Relaxed structures: CaSi2

Biaxial strain was applied to CaSi2 in the (0001) plane. Positive strain is tensile. The atoms and the rest of the lattice relaxed, so that the only stress is the imposed one.

CaSi2 (R-3m), -2.4% biaxial strain in the (0001) plane, relaxed in PBEsol (our DFT code):
{"group": "R-3m", "cell": {"a": 3.718, "c": 15.816}, "sites": [["Ca", "3a", 0, 0, 0], ["Si", "6c", 0, 0, 0.198]]}

CaSi2 (R-3m), -2.4% biaxial strain in the (0001) plane, relaxed in PBE (VASP):
{"group": "R-3m", "cell": {"a": 3.751, "c": 15.983}, "sites": [["Ca", "3a", 0, 0, 0], ["Si", "6c", 0, 0, 0.1976]]}

CaSi2 (R-3m), -1.2% biaxial strain in the (0001) plane, relaxed in PBEsol (our DFT code):
{"group": "R-3m", "cell": {"a": 3.764, "c": 15.741}, "sites": [["Ca", "3a", 0, 0, 0], ["Si", "6c", 0, 0, 0.1978]]}

CaSi2 (R-3m), -1.2% biaxial strain in the (0001) plane, relaxed in PBE (VASP):
{"group": "R-3m", "cell": {"a": 3.797, "c": 15.907}, "sites": [["Ca", "3a", 0, 0, 0], ["Si", "6c", 0, 0, 0.1974]]}

CaSi2 (R-3m), +1.2% biaxial strain in the (0001) plane, relaxed in PBEsol (our DFT code):
{"group": "R-3m", "cell": {"a": 3.855, "c": 15.59}, "sites": [["Ca", "3a", 0, 0, 0], ["Si", "6c", 0, 0, 0.1976]]}

CaSi2 (R-3m), +1.2% biaxial strain in the (0001) plane, relaxed in PBE (VASP):
{"group": "R-3m", "cell": {"a": 3.889, "c": 15.757}, "sites": [["Ca", "3a", 0, 0, 0], ["Si", "6c", 0, 0, 0.1973]]}

CaSi2 (R-3m), +2.4% biaxial strain in the (0001) plane, relaxed in PBEsol (our DFT code):
{"group": "R-3m", "cell": {"a": 3.901, "c": 15.52}, "sites": [["Ca", "3a", 0, 0, 0], ["Si", "6c", 0, 0, 0.1975]]}

CaSi2 (R-3m), +2.4% biaxial strain in the (0001) plane, relaxed in PBE (VASP):
{"group": "R-3m", "cell": {"a": 3.936, "c": 15.685}, "sites": [["Ca", "3a", 0, 0, 0], ["Si", "6c", 0, 0, 0.1973]]}

CaSi2 (R-3m), +2.4% biaxial strain in the (0001) plane, relaxed in r2SCAN (our DFT code):
{"group": "R-3m", "cell": {"a": 3.93, "c": 15.682}, "sites": [["Ca", "3a", 0, 0, 0], ["Si", "6c", 0, 0, 0.1969]]}

CaSi2 (R-3m), +2.4% biaxial strain in the (0001) plane, other dimensions held, relaxed in PBEsol (our DFT code):
{"group": "R-3m", "cell": {"a": 3.901, "c": 15.665}, "sites": [["Ca", "3a", 0, 0, 0], ["Si", "6c", 0, 0, 0.1973]]}

CaSi2 (R-3m), +2.4% biaxial strain in the (0001) plane, other dimensions held, relaxed in PBE (VASP):
{"group": "R-3m", "cell": {"a": 3.936, "c": 15.831}, "sites": [["Ca", "3a", 0, 0, 0], ["Si", "6c", 0, 0, 0.197]]}
